Relaxed structures: ZrSn3S7Se

In ZrSn3S7Se, every Sn atom was replaced by Ti or W. Each began in the structure of ZrSn3S7Se, and the atoms and the lattice relaxed within its symmetry.

ZrSn3S7Se (P3m1), relaxed in LDA (GPAW):
{"group": "P3m1", "cell": {"a": 3.637, "c": 22.844}, "sites": [["S", "1a", 0, 0, 0.1866], ["S", "1a", 0, 0, 0.4316], ["S", "1a", 0, 0, 0.9386], ["S", "1c", "2/3", "1/3", 0.0665], ["S", "1c", "2/3", "1/3", 0.3116], ["S", "1c", "2/3", "1/3", 0.5596], ["S", "1c", "2/3", "1/3", 0.8193], ["Se", "1a", 0, 0, 0.684], ["Sn", "1b", "1/3", "2/3", 0.0026], ["Sn", "1b", "1/3", "2/3", 0.4954], ["Sn", "1b", "1/3", "2/3", 0.755], ["Zr", "1b", "1/3", "2/3", 0.2491]]}

ZrSn3S7Se (P3m1), relaxed in vdW-DF3-opt1 (Quantum ESPRESSO):
{"group": "P3m1", "cell": {"a": 3.685, "c": 23.325}, "sites": [["S", "1a", 0, 0, 0.1876], ["S", "1a", 0, 0, 0.4325], ["S", "1a", 0, 0, 0.9391], ["S", "1c", "2/3", "1/3", 0.0656], ["S", "1c", "2/3", "1/3", 0.3108], ["S", "1c", "2/3", "1/3", 0.5592], ["S", "1c", "2/3", "1/3", 0.8185], ["Se", "1a", 0, 0, 0.6846], ["Sn", "1b", "1/3", "2/3", 0.0023], ["Sn", "1b", "1/3", "2/3", 0.4958], ["Sn", "1b", "1/3", "2/3", 0.7548], ["Zr", "1b", "1/3", "2/3", 0.2491]]}

ZrSn3S7Se (P3m1), relaxed in r2SCAN+rVV10+SOC (our DFT code):
{"group": "P3m1", "cell": {"a": 3.684, "c": 23.872}, "sites": [["S", "1a", 0, 0, 0.189], ["S", "1a", 0, 0, 0.4347], ["S", "1a", 0, 0, 0.9417], ["S", "1c", "2/3", "1/3", 0.0637], ["S", "1c", "2/3", "1/3", 0.3095], ["S", "1c", "2/3", "1/3", 0.5567], ["S", "1c", "2/3", "1/3", 0.8157], ["Se", "1a", 0, 0, 0.6868], ["Sn", "1b", "1/3", "2/3", 0.0027], ["Sn", "1b", "1/3", "2/3", 0.4957], ["Sn", "1b", "1/3", "2/3", 0.7544], ["Zr", "1b", "1/3", "2/3", 0.2492]]}

ZrSn3S7Se (P3m1), relaxed in optB88-vdW (CP2K):
{"group": "P3m1", "cell": {"a": 3.75, "c": 23.471}, "sites": [["S", "1a", 0, 0, 0.1886], ["S", "1a", 0, 0, 0.4317], ["S", "1a", 0, 0, 0.9393], ["S", "1c", "2/3", "1/3", 0.066], ["S", "1c", "2/3", "1/3", 0.3093], ["S", "1c", "2/3", "1/3", 0.5585], ["S", "1c", "2/3", "1/3", 0.8193], ["Se", "1a", 0, 0, 0.6854], ["Sn", "1b", "1/3", "2/3", 0.0026], ["Sn", "1b", "1/3", "2/3", 0.495], ["Sn", "1b", "1/3", "2/3", 0.7555], ["Zr", "1b", "1/3", "2/3", 0.2489]]}

ZrTi3S7Se (P3m1), relaxed in rVV10 (our DFT code):
{"group": "P3m1", "cell": {"a": 3.53, "c": 23.174}, "sites": [["S", "1a", 0, 0, 0.1827], ["S", "1a", 0, 0, 0.4398], ["S", "1a", 0, 0, 0.9387], ["S", "1c", "2/3", "1/3", 0.0584], ["S", "1c", "2/3", "1/3", 0.3155], ["S", "1c", "2/3", "1/3", 0.5595], ["S", "1c", "2/3", "1/3", 0.8143], ["Se", "1a", 0, 0, 0.6869], ["Ti", "1b", "1/3", "2/3", 0.4995], ["Ti", "1b", "1/3", "2/3", 0.7571], ["Ti", "1b", "1/3", "2/3", 0.9987], ["Zr", "1b", "1/3", "2/3", 0.2491]]}

ZrTi3S7Se (P3m1), relaxed in vdW-DF3-opt1 (Quantum ESPRESSO):
{"group": "P3m1", "cell": {"a": 3.463, "c": 22.728}, "sites": [["S", "1a", 0, 0, 0.1814], ["S", "1a", 0, 0, 0.4391], ["S", "1a", 0, 0, 0.9374], ["S", "1c", "2/3", "1/3", 0.0593], ["S", "1c", "2/3", "1/3", 0.317], ["S", "1c", "2/3", "1/3", 0.561], ["S", "1c", "2/3", "1/3", 0.8151], ["Se", "1a", 0, 0, 0.6858], ["Ti", "1b", "1/3", "2/3", 0.4999], ["Ti", "1b", "1/3", "2/3", 0.7564], ["Ti", "1b", "1/3", "2/3", 0.9985], ["Zr", "1b", "1/3", "2/3", 0.2492]]}

ZrTi3S7Se (P3m1), relaxed in optB88-vdW (CP2K):
{"group": "P3m1", "cell": {"a": 3.496, "c": 23.141}, "sites": [["S", "1a", 0, 0, 0.1825], ["S", "1a", 0, 0, 0.4392], ["S", "1a", 0, 0, 0.9388], ["S", "1c", "2/3", "1/3", 0.0585], ["S", "1c", "2/3", "1/3", 0.315], ["S", "1c", "2/3", "1/3", 0.5589], ["S", "1c", "2/3", "1/3", 0.8151], ["Se", "1a", 0, 0, 0.6877], ["Ti", "1b", "1/3", "2/3", 0.499], ["Ti", "1b", "1/3", "2/3", 0.7577], ["Ti", "1b", "1/3", "2/3", 0.9988], ["Zr", "1b", "1/3", "2/3", 0.2488]]}

ZrW3S7Se (P3m1), unstable to distortion according to a learned potential, relaxed in rVV10 (our DFT code) (doubtful: two programs disagree under rVV10):
{"group": "P3m1", "cell": {"a": 3.411, "c": 23.629}, "sites": [["S", "1a", 0, 0, 0.1814], ["S", "1a", 0, 0, 0.4352], ["S", "1a", 0, 0, 0.9366], ["S", "1c", "2/3", "1/3", 0.0627], ["S", "1c", "2/3", "1/3", 0.3165], ["S", "1c", "2/3", "1/3", 0.5613], ["S", "1c", "2/3", "1/3", 0.8187], ["Se", "1a", 0, 0, 0.6843], ["W", "1b", "1/3", "2/3", 0.498], ["W", "1b", "1/3", "2/3", 0.7564], ["W", "1b", "1/3", "2/3", 0.9998], ["Zr", "1b", "1/3", "2/3", 0.249]]}

ZrW3S7Se (P3m1), unstable to distortion according to a learned potential, relaxed in LDA (GPAW):
{"group": "P3m1", "cell": {"a": 3.279, "c": 22.778}, "sites": [["S", "1a", 0, 0, 0.1781], ["S", "1a", 0, 0, 0.4305], ["S", "1a", 0, 0, 0.9356], ["S", "1c", "2/3", "1/3", 0.0668], ["S", "1c", "2/3", "1/3", 0.3194], ["S", "1c", "2/3", "1/3", 0.5617], ["S", "1c", "2/3", "1/3", 0.8219], ["Se", "1a", 0, 0, 0.683], ["W", "1b", "1/3", "2/3", 0.0012], ["W", "1b", "1/3", "2/3", 0.496], ["W", "1b", "1/3", "2/3", 0.7571], ["Zr", "1b", "1/3", "2/3", 0.2487]]}

ZrW3S7Se (P3m1), unstable to distortion according to a learned potential, relaxed in vdW-DF3-opt1 (Quantum ESPRESSO):
{"group": "P3m1", "cell": {"a": 3.331, "c": 23.335}, "sites": [["S", "1a", 0, 0, 0.1798], ["S", "1a", 0, 0, 0.4329], ["S", "1a", 0, 0, 0.9362], ["S", "1c", "2/3", "1/3", 0.0647], ["S", "1c", "2/3", "1/3", 0.3179], ["S", "1c", "2/3", "1/3", 0.5613], ["S", "1c", "2/3", "1/3", 0.8201], ["Se", "1a", 0, 0, 0.6839], ["W", "1b", "1/3", "2/3", 0.0006], ["W", "1b", "1/3", "2/3", 0.497], ["W", "1b", "1/3", "2/3", 0.7566], ["Zr", "1b", "1/3", "2/3", 0.2489]]}

ZrW3S7Se (P3m1), unstable to distortion according to a learned potential, relaxed in r2SCAN+rVV10+SOC (our DFT code):
{"group": "P3m1", "cell": {"a": 3.368, "c": 23.628}, "sites": [["S", "1a", 0, 0, 0.182], ["S", "1a", 0, 0, 0.4365], ["S", "1a", 0, 0, 0.9371], ["S", "1c", "2/3", "1/3", 0.0614], ["S", "1c", "2/3", "1/3", 0.316], ["S", "1c", "2/3", "1/3", 0.5607], ["S", "1c", "2/3", "1/3", 0.8175], ["Se", "1a", 0, 0, 0.6857], ["W", "1b", "1/3", "2/3", 0.4985], ["W", "1b", "1/3", "2/3", 0.7561], ["W", "1b", "1/3", "2/3", 0.9994], ["Zr", "1b", "1/3", "2/3", 0.249]]}

ZrW3S7Se (P3m1), unstable to distortion according to a learned potential, relaxed in optB88-vdW (CP2K):
{"group": "P3m1", "cell": {"a": 3.382, "c": 23.647}, "sites": [["S", "1a", 0, 0, 0.1818], ["S", "1a", 0, 0, 0.435], ["S", "1a", 0, 0, 0.9376], ["S", "1c", "2/3", "1/3", 0.0628], ["S", "1c", "2/3", "1/3", 0.3161], ["S", "1c", "2/3", "1/3", 0.5602], ["S", "1c", "2/3", "1/3", 0.8184], ["Se", "1a", 0, 0, 0.6848], ["W", "1b", "1/3", "2/3", 0.0004], ["W", "1b", "1/3", "2/3", 0.4975], ["W", "1b", "1/3", "2/3", 0.7566], ["Zr", "1b", "1/3", "2/3", 0.2489]]}

ZrTi3S7Se (P3m1), held on the lattice of ZrSn3S7Se, relaxed in r2SCAN+rVV10 (our DFT code):
{"group": "P3m1", "cell": {"a": 3.685, "c": 23.863}, "sites": [["S", "1a", 0, 0, 0.1888], ["S", "1a", 0, 0, 0.4463], ["S", "1a", 0, 0, 0.9438], ["S", "1c", "2/3", "1/3", 0.0523], ["S", "1c", "2/3", "1/3", 0.3098], ["S", "1c", "2/3", "1/3", 0.5549], ["S", "1c", "2/3", "1/3", 0.8079], ["Se", "1a", 0, 0, 0.6922], ["Ti", "1b", "1/3", "2/3", 0.5006], ["Ti", "1b", "1/3", "2/3", 0.7561], ["Ti", "1b", "1/3", "2/3", 0.9981], ["Zr", "1b", "1/3", "2/3", 0.2493]]}

ZrTi3S7Se (P3m1), held on the lattice of ZrSn3S7Se, relaxed in rVV10 (our DFT code):
{"group": "P3m1", "cell": {"a": 3.754, "c": 23.493}, "sites": [["S", "1a", 0, 0, 0.1881], ["S", "1a", 0, 0, 0.4461], ["S", "1a", 0, 0, 0.9424], ["S", "1c", "2/3", "1/3", 0.0527], ["S", "1c", "2/3", "1/3", 0.3109], ["S", "1c", "2/3", "1/3", 0.5564], ["S", "1c", "2/3", "1/3", 0.8084], ["Se", "1a", 0, 0, 0.6902], ["Ti", "1b", "1/3", "2/3", 0.5011], ["Ti", "1b", "1/3", "2/3", 0.7565], ["Ti", "1b", "1/3", "2/3", 0.9977], ["Zr", "1b", "1/3", "2/3", 0.2495]]}

ZrTi3S7Se (P3m1), held on the lattice of ZrSn3S7Se, relaxed in vdW-DF3-opt1 (Quantum ESPRESSO):
{"group": "P3m1", "cell": {"a": 3.686, "c": 23.317}, "sites": [["S", "1a", 0, 0, 0.1877], ["S", "1a", 0, 0, 0.4464], ["S", "1a", 0, 0, 0.9417], ["S", "1c", "2/3", "1/3", 0.0525], ["S", "1c", "2/3", "1/3", 0.3114], ["S", "1c", "2/3", "1/3", 0.5571], ["S", "1c", "2/3", "1/3", 0.8085], ["Se", "1a", 0, 0, 0.6902], ["Ti", "1b", "1/3", "2/3", 0.5016], ["Ti", "1b", "1/3", "2/3", 0.7561], ["Ti", "1b", "1/3", "2/3", 0.9973], ["Zr", "1b", "1/3", "2/3", 0.2495]]}

ZrTi3S7Se (P3m1), held on the lattice of ZrSn3S7Se, relaxed in optB88-vdW (CP2K):
{"group": "P3m1", "cell": {"a": 3.751, "c": 23.465}, "sites": [["S", "1a", 0, 0, 0.1888], ["S", "1a", 0, 0, 0.4454], ["S", "1a", 0, 0, 0.9436], ["S", "1c", "2/3", "1/3", 0.0529], ["S", "1c", "2/3", "1/3", 0.3101], ["S", "1c", "2/3", "1/3", 0.5546], ["S", "1c", "2/3", "1/3", 0.8085], ["Se", "1a", 0, 0, 0.6913], ["Ti", "1b", "1/3", "2/3", 0.4999], ["Ti", "1b", "1/3", "2/3", 0.757], ["Ti", "1b", "1/3", "2/3", 0.9984], ["Zr", "1b", "1/3", "2/3", 0.2494]]}
